Relaxed structures: ScGe2SbTe5

In ScGe2SbTe5, one Ge atom in 8 (site 2 of 2) was replaced by Ga or Bi. All runs used one cell of 36 atoms, in which the atoms and the lattice relaxed.

Ga substituting for Ge (site 2 of 2) in ScGe2SbTe5 (P3m1), 1 in 8, relaxed in rev-vdW-DF2 (VASP):
{"group": "P3m1", "cell": {"a": 8.405, "c": 17.108}, "sites": [["Ga", "1a", 0, 0, 0.1083], ["Ge", "1b", "1/3", "2/3", 0.9098], ["Ge", "3d", 0.0015, 0.5008, 0.1002], ["Ge", "3d", 0.3359, 0.168, 0.8933], ["Sb", "1c", "2/3", "1/3", 0.6821], ["Sb", "3d", 0.1669, 0.3338, 0.6735], ["Sc", "1c", "2/3", "1/3", 0.3177], ["Sc", "3d", 0.1664, 0.3327, 0.3182], ["Te", "1a", 0, 0, 0.4098], ["Te", "1a", 0, 0, 0.8019], ["Te", "1b", "1/3", "2/3", 0.2142], ["Te", "1b", "1/3", "2/3", 0.5727], ["Te", "1c", "2/3", "1/3", 0.0069], ["Te", "3d", 0.0001, 0.5, 0.4091], ["Te", "3d", 0.003, 0.5015, 0.802], ["Te", "3d", 0.1677, 0.3354, 0.0057], ["Te", "3d", 0.3338, 0.1669, 0.2149], ["Te", "3d", 0.3378, 0.1689, 0.5754]]}

Bi substituting for Ge (site 2 of 2) in ScGe2SbTe5 (P3m1), 1 in 8, relaxed in rev-vdW-DF2 (VASP):
{"group": "P3m1", "cell": {"a": 8.477, "c": 17.119}, "sites": [["Bi", "1a", 0, 0, 0.1003], ["Ge", "1b", "1/3", "2/3", 0.8859], ["Ge", "3d", 0.3352, 0.1676, 0.8934], ["Ge", "3d", 0.5006, 0.0011, 0.1004], ["Sb", "1c", "2/3", "1/3", 0.6722], ["Sb", "3d", 0.1659, 0.3319, 0.6733], ["Sc", "1c", "2/3", "1/3", 0.3248], ["Sc", "3d", 0.1677, 0.3354, 0.3206], ["Te", "1a", 0, 0, 0.4096], ["Te", "1a", 0, 0, 0.8041], ["Te", "1b", "1/3", "2/3", 0.2164], ["Te", "1b", "1/3", "2/3", 0.5764], ["Te", "1c", "2/3", "1/3", 0.0079], ["Te", "3d", 0.002, 0.501, 0.4126], ["Te", "3d", 0.1742, 0.3484, 0.0043], ["Te", "3d", 0.3313, 0.1656, 0.575], ["Te", "3d", 0.3409, 0.1705, 0.2194], ["Te", "3d", 0.5018, 0.0036, 0.8018]]}
